Monoclinic CaPbF4 from first principles

The starting structure is that of CaF2 (Pnma), with 1/2 of the Ca replaced by Pb in one ordered arrangement.

Method
The geometry is from PBEsol (Quantum ESPRESSO, 80 Ry cutoff) under symmetry constraints. Single-point runs followed with the hybrid HSE06@PBE (GPAW). Values from the machine-learned potential PET-MAD-S 1.6 follow a separate relaxation.

Computing times, on virtual CPUs of a shared server
Method | k-points | One run
PBEsol (Quantum ESPRESSO) | 4×7×4 | not given
GLLB-SC (GPAW) | 4×7×4 | 5.8 min on 2 CPUs
HSE06@PBE (GPAW) | 2×4×2 | 3.7 min on 2 CPUs
PET-MAD-S 1.6 | n/a | under 1 s on 1 CPU
One run is the wall time to compute the 12-atom cell from scratch, at fixed geometry with those k-points, plus any analysis of its bands, orbitals and charges, which differs between methods.

The HSE06@PBE k-mesh misses a band edge, which was reached by a step of 0.14 eV along the PBEsol bands. Spin-orbit coupling is left out of the properties listed below, though the crystal holds Pb.

Structure
data_CaPbF4
_symmetry_space_group_name_H-M 'P21/m'
_symmetry_Int_Tables_number 11
_cell_length_a 6.204
_cell_length_b 3.762
_cell_length_c 7.274
_cell_angle_alpha 90
_cell_angle_beta 94.06
_cell_angle_gamma 90
loop_
_atom_site_label
_atom_site_fract_x
_atom_site_fract_y
_atom_site_fract_z
F1 0.4984 0.25 0.1612
F2 0.0134 0.75 0.6478
F3 0.3732 0.25 0.5614
F4 0.164 0.75 0.1037
Ca1 0.2443 0.75 0.4142
Pb1 0.2495 0.25 0.8902

Properties
Property | PBEsol | HSE06@PBE | PET-MAD-S 1.6
Band gap (eV) | 4.80 | 6.23 | n/a
Formation energy (eV/atom) | −3.152 | n/a | −3.392
Volume per atom (Å³) | 14.11 | n/a | 14.32
Bulk modulus (GPa) | n/a | n/a | 53

In PBEsol the gap is indirect; the valence edge is mainly F p and Pb s; the conduction edge is mainly Pb p and F p. GLLB-SC in the program GPAW disagrees on the band gap, giving 7.83 eV.

Stability
At 0 K, PET-MAD-S 1.6 finds no imaginary vibration in a supercell of 48 atoms.